Relaxed structures: SiO2

Biaxial strain was applied to SiO2 in the (100) plane. Positive strain is tensile. The atoms and the rest of the lattice relaxed, so that the only stress is the imposed one.

SiO2 (C2/c), -1.2% biaxial strain in the (100) plane, relaxed in r2SCAN:
{"group": "C2/c", "cell": {"a": 7.169, "b": 12.248, "c": 7.049, "beta": 119.23}, "sites": [["O", "4c", 0.25, 0.25, 0], ["O", "4e", 0, 0.3621, 0.25], ["O", "8f", 0.0761, 0.1242, 0.5691], ["O", "8f", 0.2044, 0.4622, 0.9721], ["O", "8f", 0.2437, 0.3512, 0.6732], ["Si", "8f", 0.1799, 0.141, 0.071], ["Si", "8f", 0.2168, 0.4065, 0.4549]]}

SiO2 (C2/c), -1.2% biaxial strain in the (100) plane, relaxed in PBEsol:
{"group": "C2/c", "cell": {"a": 7.204, "b": 12.29, "c": 7.072, "beta": 119.34}, "sites": [["O", "4c", 0.25, 0.25, 0], ["O", "4e", 0, 0.3619, 0.25], ["O", "8f", 0.077, 0.1242, 0.5713], ["O", "8f", 0.2041, 0.4619, 0.9721], ["O", "8f", 0.2449, 0.3507, 0.6731], ["Si", "8f", 0.1792, 0.141, 0.0708], ["Si", "8f", 0.2173, 0.4067, 0.4546]]}

SiO2 (C2/c), +1.2% biaxial strain in the (100) plane, relaxed in r2SCAN:
{"group": "C2/c", "cell": {"a": 7.136, "b": 12.546, "c": 7.183, "beta": 119.44}, "sites": [["O", "4b", 0, 0.5, 0], ["O", "4e", 0, 0.1208, 0.75], ["O", "8f", 0.0171, 0.2888, 0.9838], ["O", "8f", 0.1972, 0.1065, 0.1708], ["O", "8f", 0.2248, 0.121, 0.5507], ["Si", "8f", 0.0021, 0.1597, 0.5367], ["Si", "8f", 0.1397, 0.3921, 0.5738]]}

SiO2 (C2/c), +1.2% biaxial strain in the (100) plane, relaxed in PBEsol:
{"group": "C2/c", "cell": {"a": 7.163, "b": 12.589, "c": 7.205, "beta": 119.45}, "sites": [["O", "4b", 0, 0.5, 0], ["O", "4e", 0, 0.1209, 0.75], ["O", "8f", 0.0181, 0.2891, 0.9848], ["O", "8f", 0.1975, 0.1062, 0.1704], ["O", "8f", 0.2251, 0.1207, 0.5516], ["Si", "8f", 0.0022, 0.16, 0.5366], ["Si", "8f", 0.14, 0.3921, 0.5739]]}

SiO2 (C2/c), +2.4% biaxial strain in the (100) plane, relaxed in r2SCAN:
{"group": "C2/c", "cell": {"a": 7.127, "b": 12.694, "c": 7.168, "beta": 118.53}, "sites": [["O", "4b", 0, 0.5, 0], ["O", "4e", 0, 0.1275, 0.75], ["O", "8f", 0.0143, 0.2892, 0.994], ["O", "8f", 0.2093, 0.1104, 0.1694], ["O", "8f", 0.2116, 0.1162, 0.538], ["Si", "8f", 0.0036, 0.1615, 0.9687], ["Si", "8f", 0.1396, 0.3928, 0.5749]]}

SiO2 (C2/c), +2.4% biaxial strain in the (100) plane, relaxed in PBEsol:
{"group": "C2/c", "cell": {"a": 7.15, "b": 12.738, "c": 7.191, "beta": 118.52}, "sites": [["O", "4b", 0, 0.5, 0], ["O", "4e", 0, 0.1276, 0.75], ["O", "8f", 0.0155, 0.2896, 0.995], ["O", "8f", 0.2097, 0.1102, 0.1689], ["O", "8f", 0.2117, 0.1159, 0.5386], ["Si", "8f", 0.0036, 0.1619, 0.9689], ["Si", "8f", 0.1398, 0.3928, 0.5751]]}

SiO2 (C2/c), +2.4% biaxial strain in the (100) plane, other dimensions held, relaxed in r2SCAN:
{"group": "C2/c", "cell": {"a": 7.191, "b": 12.694, "c": 7.233, "beta": 119.14}, "sites": [["O", "4b", 0, 0.5, 0], ["O", "4e", 0, 0.1283, 0.75], ["O", "8f", 0.0109, 0.289, 0.9922], ["O", "8f", 0.2054, 0.1102, 0.1699], ["O", "8f", 0.2132, 0.1159, 0.5397], ["Si", "8f", 0.0008, 0.1613, 0.9671], ["Si", "8f", 0.1416, 0.3931, 0.5748]]}

SiO2 (C2/c), +2.4% biaxial strain in the (100) plane, other dimensions held, relaxed in PBEsol:
{"group": "C2/c", "cell": {"a": 7.219, "b": 12.738, "c": 7.254, "beta": 119.14}, "sites": [["O", "4b", 0, 0.5, 0], ["O", "4e", 0, 0.1285, 0.75], ["O", "8f", 0.0117, 0.2894, 0.9933], ["O", "8f", 0.2057, 0.11, 0.1694], ["O", "8f", 0.2133, 0.1154, 0.5403], ["Si", "8f", 0.0007, 0.1616, 0.9672], ["Si", "8f", 0.1419, 0.3931, 0.5749]]}
